Relaxed structures: Mo3ReS8

In Mo3ReS8, one S atom in 16 (site 4 of 4) was replaced by Cl, As or Se. All runs used one cell of 24 atoms, in which the atoms and the lattice relaxed.

Cl substituting for S (site 4 of 4) in Mo3ReS8 (Pmm2), 1 in 16, relaxed in PBE+D3(BJ) (VASP):
24
Lattice="-6.2587 0 0 3.1293 0.0017 5.4412 0 12.106 0.0038" pbc="T T T"
S -4.725 4.531 0.901
S -1.534 4.531 0.901
S -4.726 7.576 0.902
S -1.532 7.576 0.902
Mo -4.686 12.094 0.911
Mo -1.573 12.094 0.911
S -3.129 1.566 1.822
Cl 0 1.706 1.807
Re -3.129 6.056 1.829
S -3.129 10.515 1.801
S 0 10.536 1.82
Re 0 6.053 1.985
S 0 4.366 3.646
S -3.129 4.475 3.613
S -3.129 7.63 3.613
S 0 7.745 3.642
Mo -3.129 12.087 3.631
Mo 0 12.09 3.642
Mo -1.499 6.056 4.445
Mo 1.499 6.056 4.445
S -1.57 1.563 4.535
S 1.57 1.563 4.535
S -1.55 10.519 4.555
S 1.55 10.519 4.555

As substituting for S (site 4 of 4) in Mo3ReS8 (Pmm2), 1 in 16, relaxed in PBE+D3(BJ) (VASP):
24
Lattice="-6.3226 0 0 3.1613 0.0014 5.4609 0 11.8272 0.0034" pbc="T T T"
S -4.75 4.371 0.924
S -1.573 4.371 0.924
S -4.751 7.439 0.924
S -1.572 7.439 0.924
Mo -4.731 11.811 0.905
Mo -1.592 11.811 0.905
S -3.161 1.55 1.811
As 0 1.738 1.815
Re -3.161 5.913 1.843
S -3.161 10.255 1.833
S 0 10.287 1.819
Re 0 5.908 1.886
S -3.161 4.342 3.635
S 0 4.313 3.642
S -3.161 7.476 3.635
S 0 7.501 3.644
Mo -3.161 11.825 3.64
Mo 0 11.811 3.653
S -1.577 1.55 4.549
S 1.577 1.55 4.549
Mo -1.563 5.913 4.513
Mo 1.563 5.913 4.513
S -1.593 10.256 4.544
S 1.593 10.256 4.544

Se substituting for S (site 4 of 4) in Mo3ReS8 (Pmm2), 1 in 16, relaxed in PBE+D3(BJ) (VASP):
24
Lattice="-6.2859 0 0 3.1429 0.0039 5.4643 0 12.1311 0.0088" pbc="T T T"
S -4.675 4.564 0.913
S -1.611 4.564 0.913
S -4.679 7.587 0.913
S -1.607 7.587 0.913
Mo -4.704 12.107 0.912
Mo -1.581 12.107 0.912
S -3.143 1.543 1.819
Se 0 1.713 1.818
Re 0 6.073 1.834
S -3.143 10.54 1.832
S 0 10.561 1.83
Re -3.143 6.077 2.008
S 0 4.52 3.637
S 0 7.635 3.63
Mo -3.143 12.111 3.65
S -3.143 4.383 3.665
S -3.143 7.769 3.663
Mo 0 12.109 3.66
Mo -1.651 6.078 4.471
Mo 1.651 6.078 4.471
S -1.569 1.545 4.553
S 1.569 1.545 4.553
S -1.571 10.542 4.563
S 1.571 10.542 4.563
